Relaxed structures: LaCuO3

Biaxial strain was applied to LaCuO3 in the (10-10) plane. Positive strain is tensile. The atoms and the rest of the lattice relaxed, so that the only stress is the imposed one.

LaCuO3 (R-3c), relaxed in LDA (CP2K):
{"group": "R-3c", "cell": {"a": 5.449, "c": 12.985}, "sites": [["Cu", "6b", 0, 0, 0], ["La", "6a", 0, 0, 0.25], ["O", "18e", 0, 0.4497, 0.75]]}

LaCuO3 (R-3c), -0.5% biaxial strain in the (10-10) plane, relaxed in r2SCAN (our DFT code):
{"group": "C2/c", "cell": {"a": 9.307, "b": 5.46, "c": 5.403, "beta": 123.87}, "sites": [["Cu", "4d", 0.25, 0.25, 0.5], ["La", "4e", 0, 0.2499, 0.75], ["O", "4e", 0, 0.2941, 0.25], ["O", "8f", 0.2279, 0.028, 0.1996]]}

LaCuO3 (R-3c), -0.5% biaxial strain in the (10-10) plane, relaxed in PBEsol (our DFT code):
{"group": "C2/c", "cell": {"a": 9.224, "b": 5.444, "c": 5.363, "beta": 123.51}, "sites": [["Cu", "4d", 0.25, 0.25, 0.5], ["La", "4e", 0, 0.2499, 0.75], ["O", "4e", 0, 0.2983, 0.25], ["O", "8f", 0.2259, 0.0304, 0.1954]]}

LaCuO3 (R-3c), -0.5% biaxial strain in the (10-10) plane, relaxed in HSE06 (our DFT code):
{"group": "C2/c", "cell": {"a": 9.008, "b": 5.459, "c": 5.714, "beta": 123.96}, "sites": [["Cu", "4d", 0.25, 0.25, 0.5], ["La", "4e", 0, 0.2575, 0.75], ["O", "4e", 0, 0.1819, 0.25], ["O", "8f", 0.2109, 0.4929, 0.1558]]}

LaCuO3 (R-3c), -0.5% biaxial strain in the (10-10) plane, relaxed in LDA (CP2K):
{"group": "C2/c", "cell": {"a": 9.182, "b": 5.422, "c": 5.34, "beta": 123.49}, "sites": [["Cu", "4d", 0.25, 0.25, 0.5], ["La", "4e", 0, 0.2499, 0.75], ["O", "4e", 0, 0.2963, 0.25], ["O", "8f", 0.2269, 0.0295, 0.1972]]}

LaCuO3 (R-3c), -1% biaxial strain in the (10-10) plane, relaxed in r2SCAN (our DFT code):
{"group": "C2/c", "cell": {"a": 9.275, "b": 5.432, "c": 5.392, "beta": 123.39}, "sites": [["Cu", "4d", 0.25, 0.25, 0.5], ["La", "4e", 0, 0.2492, 0.75], ["O", "4e", 0, 0.2916, 0.25], ["O", "8f", 0.2288, 0.0299, 0.1983]]}

LaCuO3 (R-3c), -1% biaxial strain in the (10-10) plane, relaxed in PBEsol (our DFT code):
{"group": "C2/c", "cell": {"a": 9.192, "b": 5.417, "c": 5.354, "beta": 123.01}, "sites": [["Cu", "4d", 0.25, 0.25, 0.5], ["La", "4e", 0, 0.2493, 0.75], ["O", "4e", 0, 0.2957, 0.25], ["O", "8f", 0.2267, 0.0324, 0.194]]}

LaCuO3 (R-3c), -1% biaxial strain in the (10-10) plane, relaxed in HSE06 (our DFT code):
{"group": "C2/c", "cell": {"a": 8.975, "b": 5.432, "c": 5.706, "beta": 123.46}, "sites": [["Cu", "4d", 0.25, 0.25, 0.5], ["La", "4e", 0, 0.2579, 0.75], ["O", "4e", 0, 0.1837, 0.25], ["O", "8f", 0.211, 0.491, 0.1553]]}

LaCuO3 (R-3c), -1% biaxial strain in the (10-10) plane, relaxed in LDA (CP2K):
{"group": "C2/c", "cell": {"a": 9.149, "b": 5.395, "c": 5.331, "beta": 123.0}, "sites": [["Cu", "4d", 0.25, 0.25, 0.5], ["La", "4e", 0, 0.2492, 0.75], ["O", "4e", 0, 0.2937, 0.25], ["O", "8f", 0.2277, 0.0315, 0.196]]}

LaCuO3 (R-3c), -1.5% biaxial strain in the (10-10) plane, relaxed in r2SCAN (our DFT code):
{"group": "C2/c", "cell": {"a": 9.242, "b": 5.405, "c": 5.382, "beta": 122.91}, "sites": [["Cu", "4d", 0.25, 0.25, 0.5], ["La", "4e", 0, 0.2485, 0.75], ["O", "4e", 0, 0.2896, 0.25], ["O", "8f", 0.2292, 0.0312, 0.1972]]}

LaCuO3 (R-3c), -1.5% biaxial strain in the (10-10) plane, relaxed in PBEsol (our DFT code):
{"group": "C2/c", "cell": {"a": 9.16, "b": 5.39, "c": 5.344, "beta": 122.52}, "sites": [["Cu", "4d", 0.25, 0.25, 0.5], ["La", "4e", 0, 0.2484, 0.75], ["O", "4e", 0, 0.2937, 0.25], ["O", "8f", 0.2272, 0.0339, 0.1928]]}

LaCuO3 (R-3c), -1.5% biaxial strain in the (10-10) plane, relaxed in HSE06 (our DFT code):
{"group": "C2/c", "cell": {"a": 8.944, "b": 5.405, "c": 5.695, "beta": 122.95}, "sites": [["Cu", "4d", 0.25, 0.25, 0.5], ["La", "4e", 0, 0.2583, 0.75], ["O", "4e", 0, 0.1852, 0.25], ["O", "8f", 0.211, 0.4893, 0.1553]]}

LaCuO3 (R-3c), -1.5% biaxial strain in the (10-10) plane, relaxed in LDA (CP2K):
{"group": "C2/c", "cell": {"a": 9.116, "b": 5.368, "c": 5.324, "beta": 122.5}, "sites": [["Cu", "4d", 0.25, 0.25, 0.5], ["La", "4e", 0, 0.2484, 0.75], ["O", "4e", 0, 0.2922, 0.25], ["O", "8f", 0.2278, 0.0328, 0.1946]]}

LaCuO3 (R-3c), -1.5% biaxial strain in the (10-10) plane, other dimensions held, relaxed in r2SCAN (our DFT code):
{"group": "C2/c", "cell": {"a": 9.214, "b": 5.405, "c": 5.362, "beta": 123.67}, "sites": [["Cu", "4d", 0.25, 0.25, 0.5], ["La", "4e", 0, 0.2495, 0.75], ["O", "4e", 0, 0.2895, 0.25], ["O", "8f", 0.23, 0.0275, 0.2022]]}

LaCuO3 (R-3c), -1.5% biaxial strain in the (10-10) plane, other dimensions held, relaxed in PBEsol (our DFT code):
{"group": "C2/c", "cell": {"a": 9.13, "b": 5.39, "c": 5.322, "beta": 123.34}, "sites": [["Cu", "4d", 0.25, 0.25, 0.5], ["La", "4e", 0, 0.2496, 0.75], ["O", "4e", 0, 0.2938, 0.25], ["O", "8f", 0.2279, 0.0298, 0.198]]}

LaCuO3 (R-3c), -1.5% biaxial strain in the (10-10) plane, other dimensions held, relaxed in HSE06 (our DFT code):
{"group": "C2/c", "cell": {"a": 9.19, "b": 5.405, "c": 5.352, "beta": 123.54}, "sites": [["Cu", "4d", 0.25, 0.25, 0.5], ["La", "4e", 0, 0.2466, 0.75], ["O", "4e", 0, 0.3067, 0.25], ["O", "8f", 0.2183, 0.0054, 0.1841]]}

LaCuO3 (R-3c), -1.5% biaxial strain in the (10-10) plane, other dimensions held, relaxed in LDA (CP2K):
{"group": "C2/c", "cell": {"a": 9.089, "b": 5.368, "c": 5.299, "beta": 123.32}, "sites": [["Cu", "4d", 0.25, 0.25, 0.5], ["La", "4e", 0, 0.2496, 0.75], ["O", "4e", 0, 0.2917, 0.25], ["O", "8f", 0.229, 0.0295, 0.1994]]}
